Tetragonal MnCoZn2 from first principles

The starting structure is a calculated one from the Alexandria database (agm003176347).

How was it computed?
The geometry is from PBEsol (VASP, 500 eV cutoff) under symmetry constraints. Single-point runs followed with the hybrid HSE06 (our DFT code).

Computing times, on virtual CPUs of a shared AMD EPYC server
Method | k-points | One run
PBEsol (VASP) | 10×10×10 | not given
r2SCAN-L (VASP) | 10×10×10 | not given
r2SCAN (our DFT code) | 10×10×10 | 1.7 min on 1 CPU
HSE06 (our DFT code) | 10×10×10 | 46 s on 8 CPUs
HSEsol (our DFT code) | 10×10×10 | 44 s on 8 CPUs
RPA@PBEsol (VASP) | n/a | not given
PBEsol+DMFT (w2dynamics) | 10×10×10 | not given
One run is the wall time to compute the 4-atom cell from scratch, at fixed geometry with those k-points, plus any analysis of its bands, orbitals and charges, which differs between methods. The RPA's time for a cell covers about twenty starts of its program, on the primitive cell and several k-meshes, which count as one run. DMFT's k-points and times are for primitive cells, which can have fewer atoms, and one run covers its bands and all the iterations of its loop.

The formation energy's elemental references include antiferromagnetic fcc Mn. The anisotropy is the energy with the spins across an axis, as a mean over such directions, less that with them along it. Here that axis is the crystal's main axis of symmetry. It is the spin-orbit part alone, with no dipolar or shape energy, for a perfectly ordered crystal at 0 K, from the magnetic force theorem on a finer k-mesh than the one listed (in the first method, 18×18×17). In tests on 17 metals, PBEsol gave the measured sign for 16, but came within a factor of two for only 10. HSE06 tends to make a metal's bands too wide and its moments too large, so a GGA is often nearer to measurement. Bulk MnCoZn2 was computed with parallel spins. At its relaxed geometry under PBEsol, the lower of two antiparallel starts ends within 15 meV per magnetic atom, so the true order is left open.

Where are the atoms?
The crystal is tetragonal (P4/mmm). Its primitive cell in POSCAR format:
MnCoZn2
1.0
3.6163 0 0
0 3.6163 0
0 0 3.7384
Mn Co Zn
1 1 2
Direct
0 0 0
0.5 0.5 0
0 0.5 0.5
0.5 0 0.5

What is known of its stability?
At 0 K, PBEsol in our DFT code finds no imaginary vibration at the zone centre. The RPA's numerical error is about 5 meV per atom in a crystal with a clear gap and 15 in one without (40 in a magnetic metal), or at times three times that, so it doesn't resolve smaller differences. Its formation energies count from magnetic elements whose own energies can be 0.1 to 0.2 eV per atom off. In RPA@PBEsol (VASP), at the PBEsol geometry and so with some strain energy, this crystal's formation energy from the elements is −0.046 eV/atom.

What does the calculation predict?
Property | PBEsol | HSE06
Formation energy (eV/atom) | 0.002 | n/a
Spin moment per atom (μB) | 1.07 | 1.39
Volume per atom (Å³) | 12.22 | n/a
Magnetocrystalline anisotropy (positive for an easy axis), in meV/atom | 0.001 | n/a

It has no band gap in PBEsol, and the states at the Fermi level are mainly Co d and Mn d. It has none in HSE06 or HSEsol either. In our DFT code, PBEsol gives a magnetocrystalline anisotropy (positive for an easy axis) of −0.024 meV/atom. Dynamical mean-field theory (PBEsol+DMFT in w2dynamics; U = 7.3 eV and J = 0.88 eV on Co d; U = 6 eV and J = 0.76 eV on Mn d) describes the paramagnet at 600 K. Such results depend on U and J. The paramagnet is a bad metal, in which d electrons of Mn scatter too strongly to form quasiparticles, so it has no mass enhancement. It has unscreened d moments of up to 3.1 μB.